Relaxed structures: Pb2ZnReO6

In Pb2ZnReO6, every Re atom was replaced by Mo, Tc, W or Os. Each began in the structure of Pb2ZnReO6, and the atoms and the lattice relaxed within its symmetry.

Pb2ZnMoO6 (I4/m), unstable to distortion according to a learned potential, relaxed in PBEsol (Quantum ESPRESSO):
{"group": "I4/m", "cell": {"a": 5.552, "c": 8.102}, "sites": [["Mo", "2b", 0, 0, 0.5], ["O", "4e", 0, 0, 0.2619], ["O", "8h", 0.1909, 0.7121, 0.5], ["Pb", "4d", 0, 0.5, 0.25], ["Zn", "2a", 0, 0, 0]]}

Pb2ZnTcO6 (I4/m), unstable to distortion according to a learned potential, relaxed in PBEsol (Quantum ESPRESSO):
{"group": "I4/m", "cell": {"a": 5.5, "c": 8.129}, "sites": [["O", "4e", 0, 0, 0.2627], ["O", "8h", 0.1869, 0.7088, 0.5], ["Pb", "4d", 0, 0.5, 0.25], ["Tc", "2b", 0, 0, 0.5], ["Zn", "2a", 0, 0, 0]]}

Pb2ZnOsO6 (I4/m), spin-polarized, unstable to distortion according to a learned potential, relaxed in PBEsol (Quantum ESPRESSO):
{"group": "I4/m", "cell": {"a": 5.512, "c": 8.152}, "sites": [["O", "4e", 0, 0, 0.2633], ["O", "8h", 0.1863, 0.7061, 0.5], ["Os", "2b", 0, 0, 0.5], ["Pb", "4d", 0, 0.5, 0.25], ["Zn", "2a", 0, 0, 0]]}
